Relaxed structures: Ti2AlN

In Ti2AlN, every Ti atom was replaced by Zr, Nb or Hf. Each began in the structure of Ti2AlN, and the atoms and the lattice relaxed within its symmetry.

Ti2AlN (R-3m), relaxed in PBEsol (our DFT code):
{"group": "R-3m", "cell": {"a": 2.96, "c": 20.521}, "sites": [["Al", "3a", 0, 0, 0], ["N", "3b", 0, 0, 0.5], ["Ti", "6c", 0, 0, 0.2228]]}

Ti2AlN (R-3m), relaxed in BLYP (VASP):
{"group": "R-3m", "cell": {"a": 3.034, "c": 20.777}, "sites": [["Al", "3a", 0, 0, 0], ["N", "3b", 0, 0, 0.5], ["Ti", "6c", 0, 0, 0.2232]]}

Ti2AlN (R-3m), relaxed in MS-B86bl (VASP):
{"group": "R-3m", "cell": {"a": 2.991, "c": 20.716}, "sites": [["Al", "3a", 0, 0, 0], ["N", "3b", 0, 0, 0.5], ["Ti", "6c", 0, 0, 0.2233]]}

Ti2AlN (R-3m), relaxed in HSE06 (our DFT code):
{"group": "R-3m", "cell": {"a": 2.959, "c": 20.603}, "sites": [["Al", "3a", 0, 0, 0], ["N", "3b", 0, 0, 0.5], ["Ti", "6c", 0, 0, 0.2228]]}

Zr2AlN (R-3m), relaxed in PBEsol (our DFT code):
{"group": "R-3m", "cell": {"a": 3.211, "c": 21.638}, "sites": [["Al", "3a", 0, 0, 0], ["N", "3b", 0, 0, 0.5], ["Zr", "6c", 0, 0, 0.2253]]}

Zr2AlN (R-3m), relaxed in BLYP (VASP):
{"group": "R-3m", "cell": {"a": 3.295, "c": 21.865}, "sites": [["Al", "3a", 0, 0, 0], ["N", "3b", 0, 0, 0.5], ["Zr", "6c", 0, 0, 0.2258]]}

Zr2AlN (R-3m), relaxed in MS-B86bl (VASP):
{"group": "R-3m", "cell": {"a": 3.241, "c": 21.8}, "sites": [["Al", "3a", 0, 0, 0], ["N", "3b", 0, 0, 0.5], ["Zr", "6c", 0, 0, 0.2253]]}

Zr2AlN (R-3m), relaxed in HSE06 (our DFT code):
{"group": "R-3m", "cell": {"a": 3.226, "c": 21.638}, "sites": [["Al", "3a", 0, 0, 0], ["N", "3b", 0, 0, 0.5], ["Zr", "6c", 0, 0, 0.2255]]}

Nb2AlN (R-3m), relaxed in BLYP (VASP):
{"group": "R-3m", "cell": {"a": 3.036, "c": 22.251}, "sites": [["Al", "3a", 0, 0, 0], ["N", "3b", 0, 0, 0.5], ["Nb", "6c", 0, 0, 0.2281]]}

Nb2AlN (R-3m), relaxed in r2SCAN (our DFT code):
{"group": "R-3m", "cell": {"a": 2.976, "c": 22.124}, "sites": [["Al", "3a", 0, 0, 0], ["N", "3b", 0, 0, 0.5], ["Nb", "6c", 0, 0, 0.2281]]}

Nb2AlN (R-3m), relaxed in MS-B86bl (VASP):
{"group": "R-3m", "cell": {"a": 2.982, "c": 22.049}, "sites": [["Al", "3a", 0, 0, 0], ["N", "3b", 0, 0, 0.5], ["Nb", "6c", 0, 0, 0.2277]]}

Nb2AlN (R-3m), relaxed in HSE06 (our DFT code):
{"group": "R-3m", "cell": {"a": 2.967, "c": 21.968}, "sites": [["Al", "3a", 0, 0, 0], ["N", "3b", 0, 0, 0.5], ["Nb", "6c", 0, 0, 0.2275]]}

Hf2AlN (R-3m), relaxed in BLYP (VASP):
{"group": "R-3m", "cell": {"a": 3.235, "c": 21.72}, "sites": [["Al", "3a", 0, 0, 0], ["Hf", "6c", 0, 0, 0.226], ["N", "3b", 0, 0, 0.5]]}

Hf2AlN (R-3m), relaxed in MS-B86bl (VASP):
{"group": "R-3m", "cell": {"a": 3.173, "c": 21.61}, "sites": [["Al", "3a", 0, 0, 0], ["Hf", "6c", 0, 0, 0.2254], ["N", "3b", 0, 0, 0.5]]}

Hf2AlN (R-3m), relaxed in HSE06 (our DFT code):
{"group": "R-3m", "cell": {"a": 3.184, "c": 21.496}, "sites": [["Al", "3a", 0, 0, 0], ["Hf", "6c", 0, 0, 0.2258], ["N", "3b", 0, 0, 0.5]]}

Zr2AlN (R-3m), held on the lattice of Ti2AlN, relaxed in PBEsol (our DFT code):
{"group": "R-3m", "cell": {"a": 2.96, "c": 20.52}, "sites": [["Al", "3a", 0, 0, 0], ["N", "3b", 0, 0, 0.5], ["Zr", "6c", 0, 0, 0.229]]}

Zr2AlN (R-3m), held on the lattice of Ti2AlN, relaxed in BLYP (VASP):
{"group": "R-3m", "cell": {"a": 3.034, "c": 20.779}, "sites": [["Al", "3a", 0, 0, 0], ["N", "3b", 0, 0, 0.5], ["Zr", "6c", 0, 0, 0.2294]]}

Zr2AlN (R-3m), held on the lattice of Ti2AlN, relaxed in r2SCAN (our DFT code):
{"group": "R-3m", "cell": {"a": 2.974, "c": 20.648}, "sites": [["Al", "3a", 0, 0, 0], ["N", "3b", 0, 0, 0.5], ["Zr", "6c", 0, 0, 0.2293]]}

Zr2AlN (R-3m), held on the lattice of Ti2AlN, relaxed in MS-B86bl (VASP):
{"group": "R-3m", "cell": {"a": 2.991, "c": 20.719}, "sites": [["Al", "3a", 0, 0, 0], ["N", "3b", 0, 0, 0.5], ["Zr", "6c", 0, 0, 0.2289]]}

Zr2AlN (R-3m), held on the lattice of Ti2AlN, relaxed in HSE06 (our DFT code):
{"group": "R-3m", "cell": {"a": 2.959, "c": 20.603}, "sites": [["Al", "3a", 0, 0, 0], ["N", "3b", 0, 0, 0.5], ["Zr", "6c", 0, 0, 0.2289]]}
